Relaxed structures: Sc2Ge2S5

In a sheet of Sc2Ge2S5, every Ge atom was replaced by Sn or Pb. Each began in the structure of Sc2Ge2S5, and the atoms and the in-plane lattice relaxed within its symmetry.

A sheet of Sc2Ge2S5, relaxed in LAK (VASP):
9
Lattice="3.83 0 0 -1.915 3.3168 0 0 0 25.1557" pbc="T T F"
S 1.915 1.106 6.447
Sc 0 0 7.61
S 0 2.211 9.329
Ge 1.915 1.106 10.972
S 0 0 12.578
Ge 0 2.211 14.184
S 1.915 1.106 15.827
Sc 0 0 17.546
S 0 2.211 18.708

A sheet of Sc2Ge2S5, relaxed in LDA (SIESTA):
9
Lattice="3.7104 0 0 -1.8552 3.2133 0 0 0 25.1557" pbc="T T F"
S 1.855 1.071 6.576
Sc 0 0 7.76
S 0 2.142 9.422
Ge 1.855 1.071 11.016
S 0 0 12.578
Ge 0 2.142 14.139
S 1.855 1.071 15.734
Sc 0 0 17.396
S 0 2.142 18.58

A sheet of Sc2Sn2S5, relaxed in r2SCAN (VASP):
9
Lattice="3.8775 0 0 -1.9388 3.358 0 0 0 25.4333" pbc="T T F"
S 1.939 1.119 6.324
Sc 0 0 7.447
S 0 2.239 9.123
Sn 1.939 1.119 10.935
S 0 0 12.717
Sn 0 2.239 14.498
S 1.939 1.119 16.311
Sc 0 0 17.986
S 0 2.239 19.109

A sheet of Sc2Sn2S5, relaxed in PBEsol (Quantum ESPRESSO):
9
Lattice="3.8268 0 0 -1.9134 3.3141 0 0 0 25.4333" pbc="T T F"
S 1.913 1.105 6.374
Sc 0 0 7.502
S 0 2.209 9.144
Sn 1.913 1.105 10.948
S 0 0 12.717
Sn 0 2.209 14.485
S 1.913 1.105 16.289
Sc 0 0 17.932
S 0 2.209 19.06

A sheet of Sc2Sn2S5, relaxed in LDA (SIESTA):
9
Lattice="3.7974 0 0 -1.8987 3.2886 0 0 0 25.4333" pbc="T T F"
S 1.899 1.096 6.369
Sc 0 0 7.499
S 0 2.192 9.122
Sn 1.899 1.096 10.94
S 0 0 12.717
Sn 0 2.192 14.493
S 1.899 1.096 16.311
Sc 0 0 17.935
S 0 2.192 19.064

A sheet of Sc2Pb2S5, relaxed in r2SCAN (VASP):
9
Lattice="3.9165 0 0 -1.9582 3.3918 0 0 0 26.0724" pbc="T T F"
S 1.958 1.131 6.542
Sc 0 0 7.645
S 0 2.261 9.293
Pb 1.958 1.131 11.182
S 0 0 13.036
Pb 0 2.261 14.891
S 1.958 1.131 16.779
Sc 0 0 18.428
S 0 2.261 19.531

A sheet of Sc2Pb2S5, relaxed in PBEsol (Quantum ESPRESSO):
9
Lattice="3.8681 0 0 -1.934 3.3498 0 0 0 26.0724" pbc="T T F"
S 1.934 1.117 6.606
Sc 0 0 7.712
S 0 2.233 9.326
Pb 1.934 1.117 11.2
S 0 0 13.036
Pb 0 2.233 14.873
S 1.934 1.117 16.747
Sc 0 0 18.361
S 0 2.233 19.466

A sheet of Sc2Pb2S5, relaxed in LAK (VASP):
9
Lattice="3.9685 0 0 -1.9842 3.4368 0 0 0 26.0724" pbc="T T F"
S 1.984 1.146 6.495
Sc 0 0 7.576
S 0 2.291 9.242
Pb 1.984 1.146 11.156
S 0 0 13.036
Pb 0 2.291 14.916
S 1.984 1.146 16.83
Sc 0 0 18.496
S 0 2.291 19.578

A sheet of Sc2Pb2S5, relaxed in LDA (SIESTA):
9
Lattice="3.8421 0 0 -1.9211 3.3274 0 0 0 26.0724" pbc="T T F"
S 1.921 1.109 6.616
Sc 0 0 7.72
S 0 2.218 9.316
Pb 1.921 1.109 11.198
S 0 0 13.036
Pb 0 2.218 14.875
S 1.921 1.109 16.756
Sc 0 0 18.352
S 0 2.218 19.456

A sheet of Sc2Sn2S5, held on the lattice of Sc2Ge2S5, relaxed in r2SCAN (VASP):
9
Lattice="3.7746 0 0 -1.8873 3.2689 0 0 0 25.1557" pbc="T T F"
S 1.887 1.09 6.004
Sc 0 0 7.191
S 0 2.179 8.885
Sn 1.887 1.09 10.75
S 0 0 12.578
Sn 0 2.179 14.406
S 1.887 1.09 16.271
Sc 0 0 17.965
S 0 2.179 19.151

A sheet of Sc2Sn2S5, held on the lattice of Sc2Ge2S5, relaxed in PBEsol (Quantum ESPRESSO):
9
Lattice="3.7294 0 0 -1.8647 3.2298 0 0 0 25.1557" pbc="T T F"
S 1.865 1.077 6.044
Sc 0 0 7.234
S 0 2.153 8.896
Sn 1.865 1.077 10.759
S 0 0 12.578
Sn 0 2.153 14.397
S 1.865 1.077 16.26
Sc 0 0 17.921
S 0 2.153 19.112

A sheet of Sc2Sn2S5, held on the lattice of Sc2Ge2S5, relaxed in LDA (SIESTA):
9
Lattice="3.7104 0 0 -1.8552 3.2133 0 0 0 25.1557" pbc="T T F"
S 1.855 1.071 6.062
Sc 0 0 7.247
S 0 2.142 8.888
Sn 1.855 1.071 10.756
S 0 0 12.578
Sn 0 2.142 14.399
S 1.855 1.071 16.268
Sc 0 0 17.909
S 0 2.142 19.094
